Relaxed structures: Si3CSn2

Hydrostatic pressure was applied to Si3CSn2. The atoms and the lattice relaxed at each pressure.

Si3CSn2 (P3m1), at 2 GPa, relaxed in PBEsol (GPAW):
{"group": "P3m1", "cell": {"a": 3.794, "c": 9.757}, "sites": [["C", "1a", 0, 0, 0.503], ["Si", "1a", 0, 0, 0.6954], ["Si", "1b", "1/3", "2/3", 0.0767], ["Si", "1c", "2/3", "1/3", 0.4602], ["Sn", "1b", "1/3", "2/3", 0.8181], ["Sn", "1c", "2/3", "1/3", 0.1966]]}

Si3CSn2 (P3m1), at 4 GPa, relaxed in PBEsol (GPAW):
{"group": "P3m1", "cell": {"a": 3.728, "c": 9.778}, "sites": [["C", "1a", 0, 0, 0.5012], ["Si", "1a", 0, 0, 0.6926], ["Si", "1b", "1/3", "2/3", 0.0754], ["Si", "1c", "2/3", "1/3", 0.4616], ["Sn", "1b", "1/3", "2/3", 0.8192], ["Sn", "1c", "2/3", "1/3", 0.2001]]}

Si3CSn2 (P3m1), at 8 GPa, relaxed in PBEsol (GPAW):
{"group": "P3m1", "cell": {"a": 2.998, "c": 12.834}, "sites": [["C", "1a", 0, 0, 0.4988], ["Si", "1a", 0, 0, 0.6473], ["Si", "1b", "1/3", "2/3", 0.0588], ["Si", "1c", "2/3", "1/3", 0.4516], ["Sn", "1b", "1/3", "2/3", 0.8496], ["Sn", "1c", "2/3", "1/3", 0.2439]]}
